Relaxed structures: SrSnS2

Films of SrSnS2 were cut with (001), (010), (100) or (110) faces. Each has the bulk's composition, and bare surfaces. Indices refer to the conventional cell of the ordered crystal (P21/m). The in-plane lattice was held at the bulk's, and all atoms relaxed.

The (001) surface of SrSnS2 (P21/m), 11.8 Å film, relaxed in PBEsol (our DFT code):
8
Lattice="4.2015 0 0 0 4.1426 0 0 0 21.7857" pbc="T T F"
S 1.169 3.107 6.499
Sr 3.286 1.036 6.578
S 3.592 1.036 9.389
Sn 1.149 3.107 9.354
Sn 3.271 1.036 12.432
S 0.828 3.107 12.397
Sr 1.135 3.107 15.208
S 3.251 1.036 15.287

The (001) surface of SrSnS2 (P21/m), 11.8 Å film, relaxed in r2SCAN (VASP):
8
Lattice="4.3512 0 0 0 4.1729 0 0 0 21.7857" pbc="T T F"
Sr 3.665 1.043 6.549
S 1.473 3.13 6.504
S 4.063 1.043 9.348
Sn 1.373 3.13 9.368
Sn 3.205 1.043 12.418
S 0.515 3.13 12.437
Sr 0.912 3.13 15.237
S 3.105 1.043 15.282

The (010) surface of SrSnS2 (P21/m), 10.4 Å film, relaxed in PBEsol (our DFT code):
20
Lattice="11.7706 -0.0115 0 -0.043 4.2013 0 0 0 21.2808" pbc="T T F"
Sn 1.751 1.042 6.596
S 4.329 1.035 6.589
Sr 7.25 1.029 6.613
S 10.084 1.011 6.559
Sn 10.213 3.128 8.254
S 1.449 3.17 8.358
S 7.342 3.132 8.501
Sr 4.34 3.132 8.63
Sn 1.173 0.957 10.64
S 4.638 1.029 10.64
Sr 7.539 1.037 10.64
S 10.492 0.988 10.64
Sr 4.34 3.132 12.651
S 7.342 3.132 12.78
S 1.449 3.17 12.922
Sn 10.213 3.128 13.026
Sn 1.751 1.042 14.685
S 4.329 1.035 14.692
Sr 7.25 1.029 14.667
S 10.084 1.011 14.722

The (100) surface of SrSnS2 (P21/m), 8.4 Å film, relaxed in PBEsol (our DFT code):
16
Lattice="11.7706 0 0 0 4.1426 0 0 0 19.3089" pbc="T T F"
Sn 9.469 3.107 5.826
S 6.99 3.107 6.437
S 1.27 3.107 6.769
Sr 4.148 3.107 6.835
S 10.007 1.036 7.422
Sn 0.756 1.036 8.308
Sr 7.31 1.036 8.461
S 4.28 1.036 8.695
S 7.374 3.107 10.614
Sr 4.344 3.107 10.848
Sn 10.897 3.107 11.001
S 1.647 3.107 11.887
Sr 7.506 1.036 12.474
S 10.384 1.036 12.54
S 4.663 1.036 12.872
Sn 2.185 1.036 13.483

The (100) surface of SrSnS2 (P21/m), 8.4 Å film, relaxed in r2SCAN (VASP):
16
Lattice="11.7983 0 0 0 4.1729 0 0 0 19.3089" pbc="T T F"
Sn 9.41 3.13 5.605
S 6.996 3.13 6.369
S 1.261 3.13 6.594
Sr 4.147 3.13 6.792
S 10.007 1.043 7.186
Sn 0.686 1.043 8.11
Sr 7.349 1.043 8.444
S 4.301 1.043 8.686
S 7.38 3.13 10.623
Sr 4.332 3.13 10.865
Sn 10.995 3.13 11.199
S 1.674 3.13 12.123
Sr 7.534 1.043 12.517
S 10.42 1.043 12.715
S 4.685 1.043 12.94
Sn 2.271 1.043 13.704

The (110) surface of SrSnS2 (P21/m), 8.8 Å film, relaxed in PBEsol (our DFT code):
24
Lattice="11.7706 -0.0082 0 -0.043 5.9002 0 0 0 19.287" pbc="T T F"
Sr 4.328 1.553 6.71
S 7.312 1.563 6.707
S 4.337 4.493 6.706
Sr 7.322 4.503 6.71
S 1.442 1.831 6.827
S 10.207 4.227 6.831
Sn 10.188 1.677 6.883
Sn 1.463 4.378 6.881
S 4.316 1.545 9.643
Sn 1.489 1.575 9.645
Sr 7.309 1.562 9.644
S 10.221 1.651 9.642
S 1.428 4.406 9.645
Sr 4.34 4.495 9.643
S 7.334 4.512 9.644
Sn 10.161 4.482 9.642
Sn 10.187 1.678 12.406
Sn 1.461 4.38 12.404
S 1.442 1.83 12.456
S 10.208 4.226 12.46
Sr 4.328 1.554 12.577
S 7.312 1.564 12.581
S 4.338 4.494 12.58
Sr 7.322 4.503 12.577

The (110) surface of SrSnS2 (P21/m), 8.8 Å film, relaxed in r2SCAN (VASP):
24
Lattice="11.7982 0.1716 0 0.0471 6.0286 0 0 0 19.287" pbc="T T F"
Sr 4.39 1.683 6.669
S 7.378 1.683 6.669
S 4.39 4.686 6.672
Sr 7.379 4.686 6.668
S 1.519 2.008 6.801
S 10.249 4.362 6.801
Sn 10.251 1.863 6.858
Sn 1.519 4.508 6.859
Sn 1.556 1.69 9.643
S 4.378 1.674 9.644
Sr 7.366 1.682 9.642
S 10.278 2.002 9.643
S 1.492 4.365 9.644
Sr 4.404 4.686 9.645
S 7.391 4.693 9.643
Sn 10.214 4.678 9.644
Sn 10.251 1.859 12.428
Sn 1.518 4.505 12.429
S 1.521 2.005 12.486
S 10.25 4.36 12.486
Sr 4.391 1.682 12.619
S 7.38 1.682 12.615
S 4.391 4.685 12.618
Sr 7.38 4.685 12.618
